Relaxed structures: YAl2N3

In YAl2N3, a fraction x of the Al atoms was replaced by Ga. Every composition used one cell of 12 atoms with 4 of these sites, and the atoms and the lattice relaxed.

YGa2N3 (Cmc21), relaxed in PBEsol (VASP):
{"group": "Cmc2_1", "cell": {"a": 10.247, "b": 5.874, "c": 5.221}, "sites": [["Ga", "8b", 0.1736, 0.1667, 0.9895], ["N", "4a", 0, 0.3052, 0.9197], ["N", "8b", 0.1882, 0.1414, 0.3596], ["Y", "4a", 0, 0.3111, 0.4701]]}
